Magnetic moments of Ba2Mg2CoF10 (C2/m)

The starting structure is that of Ba2Mg2MnF10 (C2/m), with Mn replaced by Co.

Method
VASP relaxed the atoms and the lattice in PBE+U, with PBE PAW potentials (F, Mg, Co, Ba_sv_GW), a 520 eV cutoff, Gaussian smearing of 0.05 eV, U = 3.32 eV on Co d and 4×4×3 k-points along the computed cell's own vectors. r2SCAN was run once at that geometry, with no U, from the same starting spins. The spins are collinear and spin–orbit coupling is left out, so no moment has an orbital part. An atom's moment is the part within a sphere round it, so the atoms' moments needn't add up to the cell's. In a test, such moments on V to Ni lay typically 0.2 to 0.4 μB from measured ordered moments. In a test, a search of spin orders like the one below ended with antiparallel spins for three in four known antiferromagnets, and with parallel ones for seven in eight ferromagnets.

Computing times, on virtual CPUs of a shared Intel Xeon server
Method | k-points | Work | Runs | Total CPU time
PBE+U (VASP) | 4×4×3 | 1 cell of 30 atoms, relaxed | 5 | 14 h
r2SCAN (VASP) | 4×4×3 | 1 cell of 30 atoms, fixed geometry | 1 | 8.1 h
A total includes any relaxation, mostly from another method's geometry, and further runs for band edges, spin states, other properties or references, whose cells and meshes can differ.

The PBE+U formation energy is against the pure elements, each relaxed by the same method but with no U on Co. It includes the fitted corrections of Wang et al. (2021) that the Materials Project uses: −0.462 eV for each F and −1.638 eV for each Co. In a test on known compounds, such values lay typically 0.05 eV per atom from measured enthalpies, and over 0.18 in one case of ten. It doesn't show whether the crystal is stable against other compounds.

Structure
The crystal is monoclinic (C2/m). Its 30-atom cell in extended XYZ format, in Å:
30
Lattice="9.3543 -3.005 0.0051 9.3543 3.005 0.0051 -2.9077 0 7.4197" pbc="T T T"
F 11.355 1.487 0.19
F 4.446 -1.487 7.24
F 4.446 1.487 7.24
F 11.355 -1.487 0.19
F 9.131 0 1.314
F 6.67 0 6.115
F -0.115 0 1.327
F 15.916 0 6.103
F 4.677 -1.502 0.003
F 4.677 1.502 0.003
F 0.401 0 5.541
F 15.4 0 1.889
F 7.9 1.638 3.715
F 7.9 -1.638 3.715
F 10.797 1.54 3.545
F 5.004 -1.54 3.885
F 5.004 1.54 3.885
F 10.797 -1.54 3.545
F 3.625 0 2.038
F 12.176 0 5.391
Mg 9.354 1.478 0.005
Mg 9.354 -1.478 0.005
Mg 3.281 0 0.119
Mg 12.52 0 7.311
Co 0.101 0 3.379
Co 15.7 0 4.051
Ba 3.299 0 5.122
Ba 12.502 0 2.308
Ba 6.401 0 2.079
Ba 9.4 0 5.351

Spin moments in μB, in the same order of atoms:
PBE+U: 0.00 0.00 0.00 0.00 0.00 0.00 0.02 −0.02 0.00 0.00 0.02 −0.02 0.00 0.00 0.03 −0.03 −0.03 0.03 0.00 0.00 0.00 0.00 0.00 0.00 2.79 −2.79 0.00 0.00 0.00 0.00
r2SCAN: 0.00 0.00 0.00 0.00 0.00 0.00 0.03 −0.03 0.00 0.00 0.02 −0.02 0.00 0.00 0.04 −0.04 −0.04 0.04 0.00 0.00 0.00 0.00 0.00 0.00 2.76 −2.76 0.00 0.00 0.00 0.00

Results
Property | Method and value
Net spin moment of the 30-atom cell | PBE+U gives 0.00 μB, r2SCAN gives 0.00 μB
Formation energy | PBE+U gives −3.697 eV/atom
Volume | PBE+U gives 13.91 Å³ per atom

In PBE+U the state given has antiparallel spins that cancel, and a gap at the computed k-points. Its spins started with sizes of 4 μB on Co. The crystal was first relaxed from a start with parallel spins, and one other pattern of signs was then tried at that geometry. That lay 1 meV per atom of Co below the first state, so it was relaxed in its turn and is the one given. The first had parallel spins, with a net moment of 6.00 μB for this cell. So small a difference leaves the true order open. The relaxation kept the symmetry of the atoms and their starting spins. Any distortions of under 0.02 Å were then averaged out.